Relaxed structures: Mg3RhGa2

In Mg3RhGa2, every Mg atom was replaced by Al, Zn or In. Each began in the structure of Mg3RhGa2, and the atoms and the lattice relaxed within its symmetry.

Mg3RhGa2 (Immm), relaxed in MS-PBEl (VASP):
{"group": "Immm", "cell": {"a": 3.186, "b": 4.452, "c": 15.378}, "sites": [["Ga", "4j", 0, 0.5, 0.1272], ["Mg", "2a", 0, 0, 0], ["Mg", "4j", 0, 0.5, 0.3111], ["Rh", "2c", 0, 0, 0.5]]}

Mg3RhGa2 (Immm), relaxed in r2SCAN+rVV10 (our DFT code):
{"group": "Immm", "cell": {"a": 3.246, "b": 4.36, "c": 15.002}, "sites": [["Ga", "4j", 0, 0.5, 0.1284], ["Mg", "2a", 0, 0, 0], ["Mg", "4j", 0, 0.5, 0.3138], ["Rh", "2c", 0, 0, 0.5]]}

Al3RhGa2 (Immm), relaxed in PBEsol (our DFT code):
{"group": "Immm", "cell": {"a": 2.854, "b": 4.218, "c": 15.785}, "sites": [["Al", "2a", 0, 0, 0], ["Al", "4j", 0, 0.5, 0.3001], ["Ga", "4j", 0, 0.5, 0.1342], ["Rh", "2c", 0, 0, 0.5]]}

Al3RhGa2 (Immm), relaxed in r2SCAN+rVV10 (our DFT code):
{"group": "Immm", "cell": {"a": 2.84, "b": 4.203, "c": 15.882}, "sites": [["Al", "2a", 0, 0, 0], ["Al", "4j", 0, 0.5, 0.2978], ["Ga", "4j", 0, 0.5, 0.1338], ["Rh", "2c", 0, 0, 0.5]]}

Al3RhGa2 (Immm), relaxed in HSE06 (our DFT code):
{"group": "Immm", "cell": {"a": 2.822, "b": 4.266, "c": 16.0}, "sites": [["Al", "2a", 0, 0, 0], ["Al", "4j", 0, 0.5, 0.2982], ["Ga", "4j", 0, 0.5, 0.1329], ["Rh", "2c", 0, 0, 0.5]]}

Zn3RhGa2 (Immm), relaxed in PBEsol (our DFT code):
{"group": "Immm", "cell": {"a": 2.77, "b": 4.159, "c": 16.327}, "sites": [["Ga", "4j", 0, 0.5, 0.1289], ["Rh", "2c", 0, 0, 0.5], ["Zn", "2a", 0, 0, 0], ["Zn", "4j", 0, 0.5, 0.2916]]}

Zn3RhGa2 (Immm), relaxed in r2SCAN+rVV10 (our DFT code):
{"group": "Immm", "cell": {"a": 2.769, "b": 4.154, "c": 16.356}, "sites": [["Ga", "4j", 0, 0.5, 0.1289], ["Rh", "2c", 0, 0, 0.5], ["Zn", "2a", 0, 0, 0], ["Zn", "4j", 0, 0.5, 0.2912]]}

Zn3RhGa2 (Immm), relaxed in HSE06 (our DFT code):
{"group": "Immm", "cell": {"a": 2.792, "b": 4.22, "c": 16.59}, "sites": [["Ga", "4j", 0, 0.5, 0.1262], ["Rh", "2c", 0, 0, 0.5], ["Zn", "2a", 0, 0, 0], ["Zn", "4j", 0, 0.5, 0.2909]]}

In3RhGa2 (Immm), relaxed in PBEsol (our DFT code):
{"group": "Immm", "cell": {"a": 3.009, "b": 4.752, "c": 16.542}, "sites": [["Ga", "4j", 0, 0.5, 0.1259], ["In", "2a", 0, 0, 0], ["In", "4j", 0, 0.5, 0.3029], ["Rh", "2c", 0, 0, 0.5]]}

In3RhGa2 (Immm), relaxed in MS-PBEl (VASP):
{"group": "Immm", "cell": {"a": 3.009, "b": 4.786, "c": 16.685}, "sites": [["Ga", "4j", 0, 0.5, 0.1259], ["In", "2a", 0, 0, 0], ["In", "4j", 0, 0.5, 0.3021], ["Rh", "2c", 0, 0, 0.5]]}

In3RhGa2 (Immm), relaxed in r2SCAN+rVV10 (our DFT code):
{"group": "Immm", "cell": {"a": 3.015, "b": 4.739, "c": 16.531}, "sites": [["Ga", "4j", 0, 0.5, 0.1262], ["In", "2a", 0, 0, 0], ["In", "4j", 0, 0.5, 0.3025], ["Rh", "2c", 0, 0, 0.5]]}

In3RhGa2 (Immm), relaxed in HSEsol (our DFT code):
{"group": "Immm", "cell": {"a": 2.969, "b": 4.783, "c": 16.404}, "sites": [["Ga", "4j", 0, 0.5, 0.1257], ["In", "2a", 0, 0, 0], ["In", "4j", 0, 0.5, 0.3019], ["Rh", "2c", 0, 0, 0.5]]}

In3RhGa2 (Immm), relaxed in HSE06 (our DFT code):
{"group": "Immm", "cell": {"a": 3.003, "b": 4.848, "c": 16.609}, "sites": [["Ga", "4j", 0, 0.5, 0.1251], ["In", "2a", 0, 0, 0], ["In", "4j", 0, 0.5, 0.3016], ["Rh", "2c", 0, 0, 0.5]]}

In3RhGa2 (Immm), held on the lattice of Mg3RhGa2, relaxed in r2SCAN (our DFT code):
{"group": "Immm", "cell": {"a": 3.268, "b": 4.368, "c": 15.008}, "sites": [["Ga", "4j", 0, 0.5, 0.1311], ["In", "2a", 0, 0, 0], ["In", "4j", 0, 0.5, 0.3132], ["Rh", "2c", 0, 0, 0.5]]}

In3RhGa2 (Immm), held on the lattice of Mg3RhGa2, relaxed in PBEsol (our DFT code):
{"group": "Immm", "cell": {"a": 3.193, "b": 4.393, "c": 15.183}, "sites": [["Ga", "4j", 0, 0.5, 0.1306], ["In", "2a", 0, 0, 0], ["In", "4j", 0, 0.5, 0.3111], ["Rh", "2c", 0, 0, 0.5]]}

In3RhGa2 (Immm), held on the lattice of Mg3RhGa2, relaxed in r2SCAN+rVV10 (our DFT code):
{"group": "Immm", "cell": {"a": 3.254, "b": 4.357, "c": 14.977}, "sites": [["Ga", "4j", 0, 0.5, 0.1314], ["In", "2a", 0, 0, 0], ["In", "4j", 0, 0.5, 0.3133], ["Rh", "2c", 0, 0, 0.5]]}

In3RhGa2 (Immm), held on the lattice of Mg3RhGa2, relaxed in HSE06 (our DFT code) (doubtful: it relaxed to a cell whose proportions differ from the given one's by over 8%):
{"group": "Immm", "cell": {"a": 3.057, "b": 4.491, "c": 15.755}, "sites": [["Ga", "4j", 0, 0.5, 0.1288], ["In", "2a", 0, 0, 0], ["In", "4j", 0, 0.5, 0.3063], ["Rh", "2c", 0, 0, 0.5]]}
